Relaxed structures: Rb2CuAuCl6

One point defect at a time was put into Rb2CuAuCl6: Rb vacancy; Au vacancy; Cl-on-Au antisite. The perfect cell has 40 atoms. Its lattice was held, and the atoms relaxed.

Rb2CuAuCl6 (I4/mmm), relaxed in r2SCAN:
{"group": "I4/mmm", "cell": {"a": 7.075, "c": 10.632}, "sites": [["Au", "2b", 0, 0, 0.5], ["Cl", "4e", 0, 0, 0.2051], ["Cl", "8h", 0.2349, 0.2349, 0.5], ["Cu", "2a", 0, 0, 0], ["Rb", "4d", 0, 0.5, 0.25]]}

Rb2CuAuCl6 (I4/mmm), relaxed in r2SCAN+D4:
{"group": "I4/mmm", "cell": {"a": 7.031, "c": 10.551}, "sites": [["Au", "2b", 0, 0, 0.5], ["Cl", "4e", 0, 0, 0.207], ["Cl", "8h", 0.2363, 0.2363, 0.5], ["Cu", "2a", 0, 0, 0], ["Rb", "4d", 0, 0.5, 0.25]]}

A neutral Rb vacancy in Rb2CuAuCl6 (I4/mmm), 40-atom cell, relaxed in r2SCAN:
{"group": "I-42m", "cell": {"a": 10.006, "c": 21.264}, "sites": [["Au", "8i", 0.2484, 0.2484, 0.6254], ["Cl", "8i", 0.2459, 0.2459, 0.9774], ["Cl", "8i", 0.249, 0.249, 0.7736], ["Cl", "16j", 0.0145, 0.2516, 0.6297], ["Cl", "16j", 0.0171, 0.2507, 0.1243], ["Cu", "8i", 0.2465, 0.2465, 0.3759], ["Rb", "2a", 0, 0, 0], ["Rb", "4c", 0, 0.5, 0], ["Rb", "4d", 0, 0.5, 0.25], ["Rb", "4e", 0, 0, 0.2513]]}

A neutral Rb vacancy in Rb2CuAuCl6 (I4/mmm), 40-atom cell, relaxed in PBEsol:
{"group": "I-42m", "cell": {"a": 9.898, "c": 21.035}, "sites": [["Au", "8i", 0.2485, 0.2485, 0.6255], ["Cl", "8i", 0.2462, 0.2462, 0.9782], ["Cl", "8i", 0.2484, 0.2484, 0.7735], ["Cl", "16j", 0.0132, 0.2521, 0.6315], ["Cl", "16j", 0.0157, 0.2507, 0.1235], ["Cu", "8i", 0.2468, 0.2468, 0.3762], ["Rb", "2a", 0, 0, 0], ["Rb", "4c", 0, 0.5, 0], ["Rb", "4d", 0, 0.5, 0.25], ["Rb", "4e", 0, 0, 0.2512]]}

A neutral Rb vacancy in Rb2CuAuCl6 (I4/mmm), 40-atom cell, relaxed in r2SCAN+D4:
{"group": "I-42m", "cell": {"a": 9.943, "c": 21.101}, "sites": [["Au", "8i", 0.2487, 0.2487, 0.6252], ["Cl", "8i", 0.246, 0.246, 0.9785], ["Cl", "8i", 0.2493, 0.2493, 0.7726], ["Cl", "16j", 0.0133, 0.2518, 0.629], ["Cl", "16j", 0.0154, 0.2503, 0.1247], ["Cu", "8i", 0.2467, 0.2467, 0.3759], ["Rb", "2a", 0, 0, 0], ["Rb", "4c", 0, 0.5, 0], ["Rb", "4d", 0, 0.5, 0.25], ["Rb", "4e", 0, 0, 0.2516]]}

A neutral Au vacancy in Rb2CuAuCl6 (I4/mmm), 40-atom cell, spin-polarized, relaxed in r2SCAN:
{"group": "I4/m", "cell": {"a": 10.006, "c": 21.264}, "sites": [["Au", "2a", 0, 0, 0], ["Au", "4d", 0, 0.5, 0.25], ["Cl", "4e", 0, 0, 0.1492], ["Cl", "4e", 0, 0, 0.3534], ["Cl", "8g", 0, 0.5, 0.1076], ["Cl", "8h", 0.0144, 0.2753, 0.5], ["Cl", "8h", 0.0483, 0.2255, 0], ["Cl", "16i", 0.0131, 0.7347, 0.2499], ["Cu", "4c", 0, 0.5, 0], ["Cu", "4e", 0, 0, 0.2512], ["Rb", "16i", 0.2367, 0.2431, 0.3786]]}

A neutral Au vacancy in Rb2CuAuCl6 (I4/mmm), 40-atom cell, spin-polarized, relaxed in PBEsol:
{"group": "I4/m", "cell": {"a": 9.898, "c": 21.035}, "sites": [["Au", "2a", 0, 0, 0], ["Au", "4d", 0, 0.5, 0.25], ["Cl", "4e", 0, 0, 0.1491], ["Cl", "4e", 0, 0, 0.3547], ["Cl", "8g", 0, 0.5, 0.1074], ["Cl", "8h", 0.0168, 0.2777, 0.5], ["Cl", "8h", 0.0636, 0.2234, 0], ["Cl", "16i", 0.0078, 0.7363, 0.2496], ["Cu", "4c", 0, 0.5, 0], ["Cu", "4e", 0, 0, 0.2517], ["Rb", "16i", 0.2369, 0.2447, 0.3739]]}

A neutral Au vacancy in Rb2CuAuCl6 (I4/mmm), 40-atom cell, spin-polarized, relaxed in r2SCAN+D4:
{"group": "I4/m", "cell": {"a": 9.943, "c": 21.101}, "sites": [["Au", "2a", 0, 0, 0], ["Au", "4d", 0, 0.5, 0.25], ["Cl", "4e", 0, 0, 0.1486], ["Cl", "4e", 0, 0, 0.3547], ["Cl", "8g", 0, 0.5, 0.1083], ["Cl", "8h", 0.0142, 0.2739, 0.5], ["Cl", "8h", 0.0464, 0.2272, 0], ["Cl", "16i", 0.0155, 0.736, 0.2498], ["Cu", "4c", 0, 0.5, 0], ["Cu", "4e", 0, 0, 0.2516], ["Rb", "16i", 0.2373, 0.2435, 0.3784]]}

A neutral Cl-on-Au antisite in Rb2CuAuCl6 (I4/mmm), 40-atom cell, spin-polarized, relaxed in r2SCAN:
{"group": "I4/mmm", "cell": {"a": 10.006, "c": 21.264}, "sites": [["Au", "2a", 0, 0, 0], ["Au", "4d", 0, 0.5, 0.25], ["Cl", "2b", 0, 0, 0.5], ["Cl", "4e", 0, 0, 0.1458], ["Cl", "4e", 0, 0, 0.3488], ["Cl", "8g", 0, 0.5, 0.1063], ["Cl", "8i", 0, 0.2304, 0], ["Cl", "8j", 0, 0.2788, 0.5], ["Cl", "16n", 0, 0.2652, 0.2495], ["Cu", "4c", 0, 0.5, 0], ["Cu", "4e", 0, 0, 0.2475], ["Rb", "16m", 0.241, 0.241, 0.38]]}

A neutral Cl-on-Au antisite in Rb2CuAuCl6 (I4/mmm), 40-atom cell, spin-polarized, relaxed in PBEsol:
{"group": "I4/mmm", "cell": {"a": 9.898, "c": 21.035}, "sites": [["Au", "2a", 0, 0, 0], ["Au", "4d", 0, 0.5, 0.25], ["Cl", "2b", 0, 0, 0.5], ["Cl", "4e", 0, 0, 0.1456], ["Cl", "4e", 0, 0, 0.3499], ["Cl", "8g", 0, 0.5, 0.1065], ["Cl", "8i", 0, 0.2321, 0], ["Cl", "8j", 0, 0.2788, 0.5], ["Cl", "16n", 0, 0.2638, 0.2499], ["Cu", "4c", 0, 0.5, 0], ["Cu", "4e", 0, 0, 0.2479], ["Rb", "16m", 0.2415, 0.2415, 0.3791]]}

A neutral Cl-on-Au antisite in Rb2CuAuCl6 (I4/mmm), 40-atom cell, spin-polarized, relaxed in r2SCAN+D4:
{"group": "I4/mmm", "cell": {"a": 9.943, "c": 21.101}, "sites": [["Au", "2a", 0, 0, 0], ["Au", "4d", 0, 0.5, 0.25], ["Cl", "2b", 0, 0, 0.5], ["Cl", "4e", 0, 0, 0.145], ["Cl", "4e", 0, 0, 0.3499], ["Cl", "8g", 0, 0.5, 0.1071], ["Cl", "8i", 0, 0.2318, 0], ["Cl", "8j", 0, 0.2777, 0.5], ["Cl", "16n", 0, 0.2637, 0.2493], ["Cu", "4c", 0, 0.5, 0], ["Cu", "4e", 0, 0, 0.2477], ["Rb", "16m", 0.2417, 0.2417, 0.3795]]}
